Relaxed structures: Si2CGe

Films of Si2CGe with (11-20) faces were cut to different thicknesses. Each has the bulk's composition, and bare surfaces. Indices refer to the conventional cell of the ordered crystal (R3m). The in-plane lattice was held at the bulk's, and all atoms relaxed.

The (11-20) surface of Si2CGe (R3m), 3.5 Å film, relaxed in PBEsol (GPAW):
8
Lattice="6.2395 0.0002 0 -1.9767 5.7524 0 0 0 14.7559" pbc="T T F"
Si 1.249 3.432 6.007
C 5.456 0.641 6.921
Si 0.817 1.448 7.205
Ge 3.058 4.547 7.185
Ge 4.046 1.671 7.571
Si -0.172 4.324 7.551
C 4.468 3.517 7.835
Si 2.237 0.556 8.749

The (11-20) surface of Si2CGe (R3m), 7.0 Å film, relaxed in PBEsol (GPAW):
16
Lattice="6.2395 0.0002 0 -1.9767 5.7524 0 0 0 18.2678" pbc="T T F"
Si 0.983 3.736 5.873
Si 0.764 1.571 6.773
C 5.445 0.642 6.887
Ge 3.113 4.486 6.968
Si -0.053 4.06 8.024
C 4.361 3.547 8.212
Si 2.16 0.603 8.316
Ge 4.386 1.488 8.304
Si 1.172 3.48 9.952
Ge 3.398 4.364 9.964
C 5.349 0.671 10.056
Si 0.936 1.184 10.243
Ge 4.101 1.61 11.3
C 4.457 3.519 11.381
Si -0.225 4.447 11.495
Si 1.972 0.86 12.395
